Tetragonal GeMg4O5 from first principles

This crystal was modelled from CdZn4O5 (I4/mmm; itself made from ZnO by substitution) by replacing Zn by Mg, then replacing Cd by Ge.

Method
Structure relaxed by r2SCAN in the program VASP. Also run on that structure: RPA@r2SCAN (VASP). Relaxed separately: the machine-learned potential MACE-MPA-0.

Computing times, on virtual CPUs of a shared Intel Xeon server
Method | k-points | One run
r2SCAN (VASP) | 10×10×10 | 3 min on 2 CPUs
mTASK (VASP) | 10×10×10 | 4.6 min on 1 CPU
HSE06 (VASP) | 10×10×10 | 79 min on 16 CPUs
RPA@r2SCAN (VASP) | n/a | 4.2 h on 16 CPUs
MACE-MPA-0 | n/a | under 1 s on 1 CPU
One run is the wall time to compute the 10-atom cell from scratch, at fixed geometry with those k-points, plus any analysis of its bands, orbitals and charges, which differs between methods. HSE06 (VASP) takes its exact exchange from every second k-point along each axis. The RPA's time for a cell covers about twenty starts of its program, on the primitive cell and several k-meshes, which count as one run.

A machine-learned potential finds that this structure, once disturbed, distorts and gains at least 91 meV per atom. The RPA's numerical error is about 5 meV per atom in a crystal with a clear gap and 15 in one without, or at times three times that, so it doesn't resolve smaller differences. A review of the runs doubts the band gap from HSE06 (VASP), as the step to a band edge, which was taken from another method's bands, may not hold here.

Properties
Property | r2SCAN | RPA@r2SCAN | MACE-MPA-0
Formation energy (eV/atom) | −2.444 | −2.447 | −2.317
Volume per atom (Å³) | 10.23 | n/a | 10.76
Bulk modulus (GPa) | n/a | n/a | 128

It has no band gap in r2SCAN.

Stability
At 0 K, MACE-MPA-0 finds it unstable, with imaginary vibration at the zone centre (down to 227i cm⁻¹).

Structure
The crystal is tetragonal, I4/mmm (No. 139), with a = 3.064 Å, c = 21.790 Å. Its sites are O 4e (0, 0, 0.2976), 4e (0, 0, 0.1088), 2b (0, 0, 1/2); Mg 4e (0, 0, 0.3934), 4e (0, 0, 0.2031); Ge 2a (0, 0, 0). Mg has 6 O at 2.05 to 2.32 Å; Ge has 6 O at 2.17 to 2.37 Å.